Relaxed structures: Si2N2O

Biaxial strain was applied to Si2N2O in the (001) plane. Positive strain is tensile. The atoms and the rest of the lattice relaxed, so that the only stress is the imposed one.

Si2N2O (Cmc21), -1% biaxial strain in the (001) plane, relaxed in PBEsol (VASP):
{"group": "Cmc2_1", "cell": {"a": 8.842, "b": 5.466, "c": 4.876}, "sites": [["N", "8b", 0.2149, 0.1248, 0.117], ["O", "4a", 0, 0.2231, 0.7151], ["Si", "8b", 0.1763, 0.1526, 0.7718]]}

Si2N2O (Cmc21), -2% biaxial strain in the (001) plane, relaxed in PBEsol (VASP):
{"group": "Cmc2_1", "cell": {"a": 8.752, "b": 5.411, "c": 4.886}, "sites": [["N", "8b", 0.2112, 0.126, 0.8819], ["O", "4a", 0, 0.2347, 0.2884], ["Si", "8b", 0.1757, 0.1545, 0.2275]]}

Si2N2O (Cmc21), -3% biaxial strain in the (001) plane, other dimensions held, relaxed in PBEsol (VASP):
{"group": "Cmc2_1", "cell": {"a": 8.663, "b": 5.356, "c": 4.868}, "sites": [["N", "8b", 0.2063, 0.1275, 0.1203], ["O", "4a", 0, 0.2486, 0.7061], ["Si", "8b", 0.1747, 0.1571, 0.773]]}
